Relaxed structures: Sn3Si7

Biaxial strain was applied to Sn3Si7 in the (0001) plane. Positive strain is tensile. Indices refer to the conventional cell of the ordered crystal (R3m). On the cubic axes of the simpler crystal in which Si and Sn aren't told apart, (0001) is of the type {111}. The atoms and the rest of the lattice relaxed, so that the only stress is the imposed one.

Sn3Si7 (R3m), relaxed in r2SCAN (our DFT code):
{"group": "R3m", "cell": {"a": 4.089, "c": 50.28}, "sites": [["Si", "3a", 0, 0, 0.0491], ["Si", "3a", 0, 0, 0.0958], ["Si", "3a", 0, 0, 0.2513], ["Si", "3a", 0, 0, 0.4999], ["Si", "3a", 0, 0, 0.655], ["Si", "3a", 0, 0, 0.7017], ["Si", "3a", 0, 0, 0.8472], ["Sn", "3a", 0, 0, 0.3028], ["Sn", "3a", 0, 0, 0.4481], ["Sn", "3a", 0, 0, 0.8991]]}

Sn3Si7 (R3m), relaxed in r2SCAN+rVV10 (our DFT code):
{"group": "R3m", "cell": {"a": 4.078, "c": 50.159}, "sites": [["Si", "3a", 0, 0, 0.1528], ["Si", "3a", 0, 0, 0.2983], ["Si", "3a", 0, 0, 0.345], ["Si", "3a", 0, 0, 0.5001], ["Si", "3a", 0, 0, 0.7487], ["Si", "3a", 0, 0, 0.9042], ["Si", "3a", 0, 0, 0.9509], ["Sn", "3a", 0, 0, 0.1009], ["Sn", "3a", 0, 0, 0.5519], ["Sn", "3a", 0, 0, 0.6973]]}

Sn3Si7 (R3m), relaxed in LDA (CP2K):
{"group": "R3m", "cell": {"a": 4.033, "c": 49.508}, "sites": [["Si", "3a", 0, 0, 0.1526], ["Si", "3a", 0, 0, 0.2984], ["Si", "3a", 0, 0, 0.3454], ["Si", "3a", 0, 0, 0.5001], ["Si", "3a", 0, 0, 0.7488], ["Si", "3a", 0, 0, 0.9039], ["Si", "3a", 0, 0, 0.9509], ["Sn", "3a", 0, 0, 0.1008], ["Sn", "3a", 0, 0, 0.5519], ["Sn", "3a", 0, 0, 0.6973]]}

Sn3Si7 (R3m), -0.8% biaxial strain in the (0001) plane, relaxed in r2SCAN (our DFT code):
{"group": "R3m", "cell": {"a": 4.056, "c": 50.452}, "sites": [["Si", "3a", 0, 0, 0.0492], ["Si", "3a", 0, 0, 0.0957], ["Si", "3a", 0, 0, 0.2514], ["Si", "3a", 0, 0, 0.4999], ["Si", "3a", 0, 0, 0.6551], ["Si", "3a", 0, 0, 0.7016], ["Si", "3a", 0, 0, 0.8473], ["Sn", "3a", 0, 0, 0.3026], ["Sn", "3a", 0, 0, 0.4482], ["Sn", "3a", 0, 0, 0.899]]}

Sn3Si7 (R3m), -0.8% biaxial strain in the (0001) plane, relaxed in PBEsol (our DFT code):
{"group": "R3m", "cell": {"a": 4.044, "c": 50.318}, "sites": [["Si", "3a", 0, 0, 0.0491], ["Si", "3a", 0, 0, 0.0957], ["Si", "3a", 0, 0, 0.2514], ["Si", "3a", 0, 0, 0.4999], ["Si", "3a", 0, 0, 0.6552], ["Si", "3a", 0, 0, 0.7018], ["Si", "3a", 0, 0, 0.8472], ["Sn", "3a", 0, 0, 0.3026], ["Sn", "3a", 0, 0, 0.4483], ["Sn", "3a", 0, 0, 0.8988]]}

Sn3Si7 (R3m), -0.8% biaxial strain in the (0001) plane, relaxed in r2SCAN+rVV10 (our DFT code):
{"group": "R3m", "cell": {"a": 4.045, "c": 50.336}, "sites": [["Si", "3a", 0, 0, 0.1527], ["Si", "3a", 0, 0, 0.2983], ["Si", "3a", 0, 0, 0.3449], ["Si", "3a", 0, 0, 0.5001], ["Si", "3a", 0, 0, 0.7486], ["Si", "3a", 0, 0, 0.9043], ["Si", "3a", 0, 0, 0.9508], ["Sn", "3a", 0, 0, 0.1011], ["Sn", "3a", 0, 0, 0.5517], ["Sn", "3a", 0, 0, 0.6974]]}

Sn3Si7 (R3m), -0.8% biaxial strain in the (0001) plane, relaxed in LDA (CP2K):
{"group": "R3m", "cell": {"a": 4.001, "c": 49.679}, "sites": [["Si", "3a", 0, 0, 0.1526], ["Si", "3a", 0, 0, 0.2984], ["Si", "3a", 0, 0, 0.3452], ["Si", "3a", 0, 0, 0.5001], ["Si", "3a", 0, 0, 0.7487], ["Si", "3a", 0, 0, 0.904], ["Si", "3a", 0, 0, 0.9508], ["Sn", "3a", 0, 0, 0.101], ["Sn", "3a", 0, 0, 0.5517], ["Sn", "3a", 0, 0, 0.6974]]}

Sn3Si7 (R3m), -1.6% biaxial strain in the (0001) plane, relaxed in r2SCAN (our DFT code):
{"group": "R3m", "cell": {"a": 4.023, "c": 50.628}, "sites": [["Si", "3a", 0, 0, 0.1527], ["Si", "3a", 0, 0, 0.2984], ["Si", "3a", 0, 0, 0.3447], ["Si", "3a", 0, 0, 0.5002], ["Si", "3a", 0, 0, 0.7485], ["Si", "3a", 0, 0, 0.9044], ["Si", "3a", 0, 0, 0.9507], ["Sn", "3a", 0, 0, 0.1012], ["Sn", "3a", 0, 0, 0.5516], ["Sn", "3a", 0, 0, 0.6975]]}

Sn3Si7 (R3m), -1.6% biaxial strain in the (0001) plane, relaxed in PBEsol (our DFT code):
{"group": "R3m", "cell": {"a": 4.011, "c": 50.534}, "sites": [["Si", "3a", 0, 0, 0.1528], ["Si", "3a", 0, 0, 0.2982], ["Si", "3a", 0, 0, 0.3445], ["Si", "3a", 0, 0, 0.5002], ["Si", "3a", 0, 0, 0.7485], ["Si", "3a", 0, 0, 0.9045], ["Si", "3a", 0, 0, 0.9508], ["Sn", "3a", 0, 0, 0.1015], ["Sn", "3a", 0, 0, 0.5515], ["Sn", "3a", 0, 0, 0.6976]]}

Sn3Si7 (R3m), -1.6% biaxial strain in the (0001) plane, relaxed in r2SCAN+rVV10 (our DFT code):
{"group": "R3m", "cell": {"a": 4.013, "c": 50.519}, "sites": [["Si", "3a", 0, 0, 0.0492], ["Si", "3a", 0, 0, 0.0956], ["Si", "3a", 0, 0, 0.2515], ["Si", "3a", 0, 0, 0.4998], ["Si", "3a", 0, 0, 0.6553], ["Si", "3a", 0, 0, 0.7016], ["Si", "3a", 0, 0, 0.8473], ["Sn", "3a", 0, 0, 0.3025], ["Sn", "3a", 0, 0, 0.4484], ["Sn", "3a", 0, 0, 0.8987]]}

Sn3Si7 (R3m), -1.6% biaxial strain in the (0001) plane, relaxed in LDA (CP2K):
{"group": "R3m", "cell": {"a": 3.969, "c": 49.859}, "sites": [["Si", "3a", 0, 0, 0.1525], ["Si", "3a", 0, 0, 0.2985], ["Si", "3a", 0, 0, 0.3451], ["Si", "3a", 0, 0, 0.5002], ["Si", "3a", 0, 0, 0.7486], ["Si", "3a", 0, 0, 0.9041], ["Si", "3a", 0, 0, 0.9507], ["Sn", "3a", 0, 0, 0.1011], ["Sn", "3a", 0, 0, 0.5516], ["Sn", "3a", 0, 0, 0.6976]]}

Sn3Si7 (R3m), -2.4% biaxial strain in the (0001) plane, relaxed in r2SCAN (our DFT code):
{"group": "R3m", "cell": {"a": 3.991, "c": 50.809}, "sites": [["Si", "3a", 0, 0, 0.1526], ["Si", "3a", 0, 0, 0.2984], ["Si", "3a", 0, 0, 0.3446], ["Si", "3a", 0, 0, 0.5003], ["Si", "3a", 0, 0, 0.7484], ["Si", "3a", 0, 0, 0.9045], ["Si", "3a", 0, 0, 0.9507], ["Sn", "3a", 0, 0, 0.1014], ["Sn", "3a", 0, 0, 0.5515], ["Sn", "3a", 0, 0, 0.6976]]}

Sn3Si7 (R3m), -2.4% biaxial strain in the (0001) plane, relaxed in PBEsol (our DFT code):
{"group": "R3m", "cell": {"a": 3.979, "c": 50.765}, "sites": [["Si", "3a", 0, 0, 0.0493], ["Si", "3a", 0, 0, 0.0954], ["Si", "3a", 0, 0, 0.2517], ["Si", "3a", 0, 0, 0.4998], ["Si", "3a", 0, 0, 0.6557], ["Si", "3a", 0, 0, 0.7017], ["Si", "3a", 0, 0, 0.8472], ["Sn", "3a", 0, 0, 0.3023], ["Sn", "3a", 0, 0, 0.4487], ["Sn", "3a", 0, 0, 0.8983]]}

Sn3Si7 (R3m), -2.4% biaxial strain in the (0001) plane, relaxed in r2SCAN+rVV10 (our DFT code):
{"group": "R3m", "cell": {"a": 3.98, "c": 50.714}, "sites": [["Si", "3a", 0, 0, 0.1527], ["Si", "3a", 0, 0, 0.2984], ["Si", "3a", 0, 0, 0.3445], ["Si", "3a", 0, 0, 0.5002], ["Si", "3a", 0, 0, 0.7484], ["Si", "3a", 0, 0, 0.9046], ["Si", "3a", 0, 0, 0.9507], ["Sn", "3a", 0, 0, 0.1015], ["Sn", "3a", 0, 0, 0.5514], ["Sn", "3a", 0, 0, 0.6977]]}

Sn3Si7 (R3m), -2.4% biaxial strain in the (0001) plane, relaxed in LDA (CP2K):
{"group": "R3m", "cell": {"a": 3.937, "c": 50.073}, "sites": [["Si", "3a", 0, 0, 0.1525], ["Si", "3a", 0, 0, 0.2985], ["Si", "3a", 0, 0, 0.3448], ["Si", "3a", 0, 0, 0.5003], ["Si", "3a", 0, 0, 0.7485], ["Si", "3a", 0, 0, 0.9043], ["Si", "3a", 0, 0, 0.9506], ["Sn", "3a", 0, 0, 0.1014], ["Sn", "3a", 0, 0, 0.5514], ["Sn", "3a", 0, 0, 0.6977]]}

Sn3Si7 (R3m), -2.4% biaxial strain in the (0001) plane, other dimensions held, relaxed in r2SCAN (our DFT code):
{"group": "R3m", "cell": {"a": 3.991, "c": 50.282}, "sites": [["Si", "3a", 0, 0, 0.1527], ["Si", "3a", 0, 0, 0.2983], ["Si", "3a", 0, 0, 0.3447], ["Si", "3a", 0, 0, 0.5002], ["Si", "3a", 0, 0, 0.7485], ["Si", "3a", 0, 0, 0.9044], ["Si", "3a", 0, 0, 0.9508], ["Sn", "3a", 0, 0, 0.1013], ["Sn", "3a", 0, 0, 0.5515], ["Sn", "3a", 0, 0, 0.6976]]}

Sn3Si7 (R3m), -2.4% biaxial strain in the (0001) plane, other dimensions held, relaxed in PBEsol (our DFT code):
{"group": "R3m", "cell": {"a": 3.979, "c": 50.126}, "sites": [["Si", "3a", 0, 0, 0.0492], ["Si", "3a", 0, 0, 0.0955], ["Si", "3a", 0, 0, 0.2515], ["Si", "3a", 0, 0, 0.4999], ["Si", "3a", 0, 0, 0.6556], ["Si", "3a", 0, 0, 0.7019], ["Si", "3a", 0, 0, 0.8471], ["Sn", "3a", 0, 0, 0.3023], ["Sn", "3a", 0, 0, 0.4486], ["Sn", "3a", 0, 0, 0.8984]]}

Sn3Si7 (R3m), -2.4% biaxial strain in the (0001) plane, other dimensions held, relaxed in r2SCAN+rVV10 (our DFT code):
{"group": "R3m", "cell": {"a": 3.98, "c": 50.158}, "sites": [["Si", "3a", 0, 0, 0.1528], ["Si", "3a", 0, 0, 0.2983], ["Si", "3a", 0, 0, 0.3447], ["Si", "3a", 0, 0, 0.5001], ["Si", "3a", 0, 0, 0.7485], ["Si", "3a", 0, 0, 0.9044], ["Si", "3a", 0, 0, 0.9508], ["Sn", "3a", 0, 0, 0.1014], ["Sn", "3a", 0, 0, 0.5514], ["Sn", "3a", 0, 0, 0.6976]]}

Sn3Si7 (R3m), -2.4% biaxial strain in the (0001) plane, other dimensions held, relaxed in LDA (CP2K):
{"group": "R3m", "cell": {"a": 3.937, "c": 49.504}, "sites": [["Si", "3a", 0, 0, 0.1526], ["Si", "3a", 0, 0, 0.2983], ["Si", "3a", 0, 0, 0.3449], ["Si", "3a", 0, 0, 0.5002], ["Si", "3a", 0, 0, 0.7486], ["Si", "3a", 0, 0, 0.9042], ["Si", "3a", 0, 0, 0.9508], ["Sn", "3a", 0, 0, 0.1013], ["Sn", "3a", 0, 0, 0.5515], ["Sn", "3a", 0, 0, 0.6977]]}
